Computed properties of RbAgAsCl6 (C2)

RbAgAsCl6 was modelled from KAgBiCl6 (C2) by replacing Bi by As, then replacing K by Rb.

The geometry is from r2SCAN (our DFT code, 500 eV cutoff) under symmetry constraints. Values from the hybrid HSE06 (our DFT code), PBEsol (our DFT code) and the machine-learned potential SevenNet-l3i5 follow a separate relaxation.

Computing times, on virtual CPUs of a shared AMD EPYC server
Method | k-points | One run
r2SCAN (our DFT code) | 5×5×5 | 1.9 min on 1 CPU
PBEsol (our DFT code) | 5×5×5 | 48 s on 1 CPU
r2SCAN+SOC (our DFT code) | 5×5×5 | 86 s on 2 CPUs
HSE06 (our DFT code) | 5×5×5 | 72 s on 6 CPUs
SevenNet-l3i5 | n/a | under 1 s on 1 CPU
One run is the wall time to compute the 9-atom cell from scratch, at fixed geometry with those k-points, plus any analysis of its bands, orbitals and charges, which differs between methods.

HSE06 tends to make a metal's bands too wide and its moments too large, so a GGA is often nearer to measurement. The density of states is a broadened average over interpolated bands, and can be 20% or more from the value at the Fermi level itself. A review of the runs doubts the density of states, as the average over energy may be far from the value at the Fermi level itself, and can even change the other way.

The crystal is monoclinic (C2). Its primitive cell in POSCAR format:
RbAgAsCl6
1.0
3.5348 -5.7166 -0.0204
3.5348 5.7166 -0.0204
-0.5107 0 6.9677
Cl Rb Ag As
6 1 1 1
Direct
0.6293 0.5864 0.7336
0.4136 0.3707 0.2664
0.3415 0.9421 0.7166
0.0579 0.6585 0.2834
0.0233 0.3715 0.6719
0.6285 0.9767 0.3281
0.9844 0.0156 0
0.6716 0.3284 0.5
0.3294 0.6706 0.5

Property | r2SCAN | HSE06 | PBEsol | SevenNet-l3i5
Formation energy (eV/atom) | −1.002 | −0.863 | −0.900 | −0.914
Volume per atom (Å³) | 31.27 | 32.42 | 30.45 | 32.03
Bulk modulus (GPa) | n/a | n/a | 12 | 12
Density of states at E_F (states/eV per atom) | 0.58 | 0.52 | 0.58 | n/a
Shear modulus (GPa) | n/a | n/a | 4 | 4
Debye temperature from elasticity (K) | n/a | n/a | 126 | 134

It has no band gap in r2SCAN, and the states at the Fermi level are mainly Cl p and Ag d. It has none in HSE06 either. The hybrid HSE06 in the program VASP has no result, as it failed a test of convergence.

At 0 K, r2SCAN finds no imaginary vibration at the zone centre, though SevenNet-l3i5 finds it unstable, with imaginary vibration in a supercell of 72 atoms (down to 28i cm⁻¹).